Relaxed structures: PbCdS2

In PbCdS2, every Cd atom was replaced by Be, Mg, Zn or Hg. Each began in the structure of PbCdS2, and the atoms and the lattice relaxed within its symmetry.

PbCdS2 (P3m1), unstable to distortion according to a learned potential, relaxed in WC (SIESTA):
{"group": "P3m1", "cell": {"a": 4.161, "c": 7.759}, "sites": [["Cd", "1a", 0, 0, 0.5034], ["Pb", "1c", "2/3", "1/3", 0.0122], ["S", "1a", 0, 0, 0.8342], ["S", "1c", "2/3", "1/3", 0.4042]]}

PbBeS2 (P3m1), unstable to distortion according to a learned potential, relaxed in r2SCAN (VASP):
{"group": "P3m1", "cell": {"a": 3.638, "c": 7.973}, "sites": [["Be", "1a", 0, 0, 0.506], ["Pb", "1c", "2/3", "1/3", 0.0002], ["S", "1a", 0, 0, 0.7977], ["S", "1c", "2/3", "1/3", 0.4501]]}

PbBeS2 (P3m1), unstable to distortion according to a learned potential, relaxed in PBEsol (VASP):
{"group": "P3m1", "cell": {"a": 3.609, "c": 7.778}, "sites": [["Be", "1a", 0, 0, 0.5074], ["Pb", "1c", "2/3", "1/3", 0.0051], ["S", "1a", 0, 0, 0.795], ["S", "1c", "2/3", "1/3", 0.4466]]}

PbMgS2 (P3m1), unstable to distortion according to a learned potential, relaxed in r2SCAN (VASP):
{"group": "P3m1", "cell": {"a": 4.081, "c": 7.809}, "sites": [["Mg", "1a", 0, 0, 0.5023], ["Pb", "1c", "2/3", "1/3", 0.0077], ["S", "1a", 0, 0, 0.8268], ["S", "1c", "2/3", "1/3", 0.4172]]}

PbHgS2 (P3m1), unstable to distortion according to a learned potential, relaxed in WC (SIESTA):
{"group": "P3m1", "cell": {"a": 4.206, "c": 7.689}, "sites": [["Hg", "1a", 0, 0, 0.4967], ["Pb", "1c", "2/3", "1/3", 0.0118], ["S", "1a", 0, 0, 0.836], ["S", "1c", "2/3", "1/3", 0.4095]]}

PbHgS2 (P3m1), held on the lattice of PbCdS2, relaxed in r2SCAN (VASP):
{"group": "P3m1", "cell": {"a": 4.197, "c": 7.854}, "sites": [["Hg", "1a", 0, 0, 0.5], ["Pb", "1c", "2/3", "1/3", 0.0076], ["S", "1a", 0, 0, 0.8392], ["S", "1c", "2/3", "1/3", 0.4072]]}

PbHgS2 (P3m1), held on the lattice of PbCdS2, relaxed in PBEsol (VASP):
{"group": "P3m1", "cell": {"a": 4.167, "c": 7.747}, "sites": [["Hg", "1a", 0, 0, 0.5013], ["Pb", "1c", "2/3", "1/3", 0.0092], ["S", "1a", 0, 0, 0.8385], ["S", "1c", "2/3", "1/3", 0.405]]}
